Ta3WCu4Al4 (Cm)

The starting structure is that of TaCuAl (Amm2), with 1/4 of the Ta replaced by W in one ordered arrangement.

Our DFT code relaxed the cell in r2SCAN, with our DFT code's soft PAW datasets, plane waves to 500 eV, Gaussian smearing of 0.1 eV. A copy was also relaxed with PBEsol (our DFT code), the machine-learned potential PET-OMat-S and the hybrid HSE06 (our DFT code).

Computing times, on virtual CPUs of a shared AMD EPYC server
Method | k-points | One run
r2SCAN (our DFT code) | 7×7×4 | 2.4 min on 1 CPU
PBEsol (our DFT code) | 7×7×4 | 91 s on 1 CPU
r2SCAN-L (VASP) | 7×7×4 | not given
r2SCAN (our DFT code, second run) | 7×7×4 | 3.1 min on 2 CPUs
HSE06 (our DFT code) | 7×7×4 | 1.7 min on 6 CPUs
PET-OMat-S | n/a | under 1 s on 1 CPU
One run is the wall time to compute the 12-atom cell from scratch, at fixed geometry with those k-points, plus any analysis of its bands, orbitals and charges, which differs between methods.

HSE06 tends to make a metal's bands too wide and its moments too large, so a GGA is often nearer to measurement. The density of states is a broadened average over interpolated bands, and can be 20% or more from the value at the Fermi level itself.

The crystal is monoclinic (Cm). Its primitive cell in POSCAR format:
Ta3WCu4Al4
1.0
4.2304 -2.5007 -0.0004
4.2304 2.5007 -0.0004
-0.0008 0 7.9891
Al Cu Ta W
4 4 3 1
Direct
0.0052 0.0052 0.7385
0.0072 0.0072 0.2648
0.1641 0.6484 0.001
0.6484 0.1641 0.001
0.1607 0.1607 0.0006
0.8295 0.3499 0.5008
0.3499 0.8295 0.5008
0.8304 0.8304 0.4995
0.6641 0.6641 0.814
0.3378 0.3378 0.6745
0.6635 0.6635 0.1934
0.3392 0.3392 0.3111

At 0 K, PBEsol finds no imaginary vibration at the zone centre.

Property | r2SCAN | PBEsol | PET-OMat-S | HSE06
Formation energy (eV/atom) | −0.265 | −0.227 | −0.210 | −0.232
Bulk modulus (GPa) | n/a | 191 | 169 | 185
Density of states within 0.4 eV of E_F (states/eV per atom) | 0.38 | 0.42 | n/a | 0.28
Shear modulus (GPa) | n/a | 115 | 99 | 114